Relaxed structures: Sc3FeC4

Films of Sc3FeC4 with (010) faces were cut to different thicknesses. Each has the bulk's composition, and bare surfaces. The in-plane lattice was held at the bulk's, and all atoms relaxed.

Sc3FeC4 (Immm), spin-polarized, relaxed in r2SCAN:
{"group": "Immm", "cell": {"a": 3.432, "b": 4.379, "c": 11.903}, "sites": [["C", "8l", 0, 0.3333, 0.3763], ["Fe", "2c", 0, 0, 0.5], ["Sc", "2a", 0, 0, 0], ["Sc", "4j", 0, 0.5, 0.1887]]}

The (010) surface of Sc3FeC4 (Immm), 4.3 Å film, spin-polarized, relaxed in r2SCAN:
16
Lattice="11.9022 0 0 0 3.4325 0 0 0 16.5957" pbc="T T F"
Sc 1.938 0 6.766
Sc 9.964 0 6.766
C 4.184 0 6.946
C 7.718 0 6.946
Fe 0 1.716 7.135
Sc 5.951 1.716 7.162
C 4.614 0 8.195
C 7.288 0 8.195
C 1.337 1.716 8.401
C 10.565 1.716 8.401
Sc 0 0 9.434
Fe 5.951 0 9.461
C 1.767 1.716 9.65
C 10.135 1.716 9.65
Sc 4.013 1.716 9.83
Sc 7.89 1.716 9.83

The (010) surface of Sc3FeC4 (Immm), 4.3 Å film, spin-polarized, relaxed in PBEsol:
16
Lattice="11.9462 0 0 0 3.3629 0 0 0 16.5957" pbc="T T F"
Sc 1.95 0 6.793
Sc 9.996 0 6.793
C 4.192 0 6.992
C 7.754 0 6.992
Fe 0 1.681 7.104
Sc 5.973 1.681 7.207
C 4.647 0 8.242
C 7.299 0 8.242
C 1.326 1.681 8.354
C 10.62 1.681 8.354
Sc 0 0 9.389
Fe 5.973 0 9.492
C 1.781 1.681 9.603
C 10.165 1.681 9.603
Sc 4.023 1.681 9.803
Sc 7.923 1.681 9.803

The (010) surface of Sc3FeC4 (Immm), 6.5 Å film, spin-polarized, relaxed in r2SCAN:
24
Lattice="11.9022 0 0 0 3.4325 0 0 0 18.7459" pbc="T T F"
C 4.323 0 6.627
C 7.579 0 6.627
Sc 5.951 1.716 6.912
Sc 2.149 0 7.025
Sc 9.754 0 7.025
Fe 0 1.716 7.29
C 4.543 0 7.945
C 7.359 0 7.945
C 1.544 1.716 8.643
C 10.358 1.716 8.643
Sc 0 0 9.373
Fe 5.951 0 9.373
Sc 3.714 1.716 9.373
Sc 8.188 1.716 9.373
C 1.544 1.716 10.103
C 10.358 1.716 10.103
C 4.543 0 10.801
C 7.359 0 10.801
Fe 0 1.716 11.456
Sc 2.149 0 11.721
Sc 9.754 0 11.721
Sc 5.951 1.716 11.834
C 4.323 0 12.119
C 7.579 0 12.119

The (010) surface of Sc3FeC4 (Immm), 6.5 Å film, spin-polarized, relaxed in PBEsol:
24
Lattice="11.9462 0 0 0 3.3629 0 0 0 18.7459" pbc="T T F"
C 4.261 0 6.727
C 7.685 0 6.727
Sc 2.032 0 7.03
Sc 9.915 0 7.03
Sc 5.973 1.681 6.989
Fe 0 1.681 7.333
C 4.646 0 8.004
C 7.3 0 8.004
C 1.523 1.681 8.647
C 10.423 1.681 8.647
Sc 0 0 9.373
Fe 5.973 0 9.373
Sc 3.703 1.681 9.373
Sc 8.243 1.681 9.373
C 1.523 1.681 10.099
C 10.423 1.681 10.099
C 4.646 0 10.742
C 7.3 0 10.742
Fe 0 1.681 11.413
Sc 2.032 0 11.716
Sc 9.915 0 11.716
Sc 5.973 1.681 11.757
C 4.261 0 12.019
C 7.685 0 12.019

The (010) surface of Sc3FeC4 (Immm), 8.6 Å film, spin-polarized, relaxed in r2SCAN:
32
Lattice="11.9022 0 0 0 3.4325 0 0 0 20.896" pbc="T T F"
C 4.314 0 6.6
C 7.588 0 6.6
Sc 5.951 1.716 6.836
Sc 2.148 0 7.021
Sc 9.754 0 7.021
Fe 0 1.716 7.272
C 4.547 0 7.921
C 7.356 0 7.921
C 1.491 1.716 8.571
C 10.412 1.716 8.571
Fe 5.951 0 9.337
Sc 3.703 1.716 9.338
Sc 8.199 1.716 9.338
Sc 0 0 9.391
C 1.525 1.716 10.041
C 10.377 1.716 10.041
C 4.426 0 10.855
C 7.476 0 10.855
Sc 5.951 1.716 11.505
Sc 2.248 0 11.558
Sc 9.654 0 11.558
Fe 0 1.716 11.559
C 4.46 0 12.325
C 7.442 0 12.325
C 1.405 1.716 12.975
C 10.498 1.716 12.975
Fe 5.951 0 13.624
Sc 3.803 1.716 13.875
Sc 8.099 1.716 13.875
Sc 0 0 14.06
C 1.637 1.716 14.296
C 10.265 1.716 14.296

The (010) surface of Sc3FeC4 (Immm), 8.6 Å film, spin-polarized, relaxed in PBEsol:
32
Lattice="11.9462 0 0 0 3.3629 0 0 0 20.896" pbc="T T F"
C 4.182 0 6.879
C 7.764 0 6.879
Sc 1.917 0 6.969
Sc 10.029 0 6.969
Sc 5.973 1.681 7.047
Fe 0 1.681 7.289
C 4.748 0 8.072
C 7.198 0 8.072
C 1.497 1.681 8.615
C 10.449 1.681 8.615
Sc 3.694 1.681 9.324
Sc 8.252 1.681 9.324
Sc 0 0 9.389
Fe 5.973 0 9.426
C 1.509 1.681 10.06
C 10.437 1.681 10.06
C 4.464 0 10.836
C 7.483 0 10.836
Fe 0 1.681 11.47
Sc 5.973 1.681 11.507
Sc 2.279 0 11.572
Sc 9.667 0 11.572
C 4.476 0 12.281
C 7.47 0 12.281
C 1.225 1.681 12.824
C 10.721 1.681 12.824
Fe 5.973 0 13.607
Sc 0 0 13.849
Sc 4.056 1.681 13.927
Sc 7.891 1.681 13.927
C 1.791 1.681 14.017
C 10.155 1.681 14.017

The (010) surface of Sc3FeC4 (Immm), 10.8 Å film, spin-polarized, relaxed in PBEsol:
40
Lattice="11.9462 0 0 0 3.3629 0 0 0 23.0461" pbc="T T F"
C 4.162 0 6.88
C 7.784 0 6.88
Sc 1.903 0 6.989
Sc 10.043 0 6.989
Sc 5.973 1.681 7.06
Fe 0 1.681 7.298
C 4.746 0 8.065
C 7.2 0 8.065
C 1.472 1.681 8.632
C 10.474 1.681 8.632
Sc 3.698 1.681 9.308
Sc 8.249 1.681 9.308
Sc 0 0 9.422
Fe 5.973 0 9.411
C 1.493 1.681 10.071
C 10.454 1.681 10.071
C 4.486 0 10.796
C 7.461 0 10.796
Sc 2.274 0 11.523
Sc 9.672 0 11.523
Fe 0 1.681 11.523
Sc 5.973 1.681 11.523
C 4.486 0 12.25
C 7.461 0 12.25
C 1.493 1.681 12.975
C 10.454 1.681 12.975
Sc 0 0 13.625
Fe 5.973 0 13.635
Sc 3.698 1.681 13.738
Sc 8.249 1.681 13.738
C 1.472 1.681 14.415
C 10.474 1.681 14.415
C 4.746 0 14.981
C 7.2 0 14.981
Fe 0 1.681 15.748
Sc 5.973 1.681 15.986
Sc 1.903 0 16.057
Sc 10.043 0 16.057
C 4.162 0 16.166
C 7.784 0 16.166
